Mo3Al5 (Fmm2)

Mo3Al5 was derived from Ti3Al5 (Fmm2; itself made from Al by substitution) by replacing Ti by Mo.

Our DFT code relaxed the cell in r2SCAN, with our DFT code's soft PAW datasets, plane waves to 500 eV, Gaussian smearing of 0.1 eV. A copy was also relaxed with the hybrid HSE06 (our DFT code), PBEsol (our DFT code) and the machine-learned potential MACE-MPA-0.

Computing times, on virtual CPUs of a shared AMD EPYC server
Method | k-points | One run
r2SCAN (our DFT code) | 8×8×8 | 73 s on 1 CPU
PBEsol (our DFT code) | 8×8×8 | 23 s on 1 CPU
SCAN (VASP) | 8×8×8 | not given
HSE06 (our DFT code) | 7×7×7 | 72 s on 4 CPUs
HSEsol (our DFT code) | 7×7×7 | 66 s on 4 CPUs
MACE-MPA-0 | n/a | under 1 s on 1 CPU
One run is the wall time to compute the 8-atom cell from scratch, at fixed geometry with those k-points, plus any analysis of its bands, orbitals and charges, which differs between methods.

The cell's proportions changed by 30% as it relaxed. To within 0.02 Å, the relaxed crystal has the higher symmetry I4mm. In a test of crystals so near a higher symmetry, about one in twenty had stopped over 1 meV per atom short of its minimum. HSE06 tends to make a metal's bands too wide and its moments too large, so a GGA is often nearer to measurement. The density of states is a broadened average over interpolated bands, and can be 20% or more from the value at the Fermi level itself.

data_Mo3Al5
_symmetry_space_group_name_H-M 'Fmm2'
_symmetry_Int_Tables_number 42
_cell_length_a 6.531
_cell_length_b 6.532
_cell_length_c 11.507
_cell_angle_alpha 90
_cell_angle_beta 90
_cell_angle_gamma 90
loop_
_atom_site_label
_atom_site_fract_x
_atom_site_fract_y
_atom_site_fract_z
Al1 0 0 0.9955
Al2 0 0 0.2534
Al3 0 0 0.4987
Al4 0.25 0.25 0.1237
Mo1 0 0 0.7576
Mo2 0.25 0.25 0.3737

Property | r2SCAN | HSE06 | PBEsol | MACE-MPA-0
Formation energy (eV/atom) | −0.166 | −0.169 | −0.135 | −0.159
Volume per atom (Å³) | 15.34 | 15.27 | 15.22 | 15.23
Bulk modulus (GPa) | n/a | n/a | 156 | n/a
Density of states at E_F (states/eV per atom) | 0.61 | 0.51 | 0.63 | n/a
Shear modulus (GPa) | n/a | n/a | 52 | n/a
Debye temperature from elasticity (K) | n/a | n/a | 405 | n/a

It has no band gap in r2SCAN, and the states at the Fermi level are mainly Mo d and Al p. It has none in HSE06 or HSEsol either.

At 0 K, PBEsol finds an imaginary vibration in a supercell of 216 atoms, which may only come from too few k-points.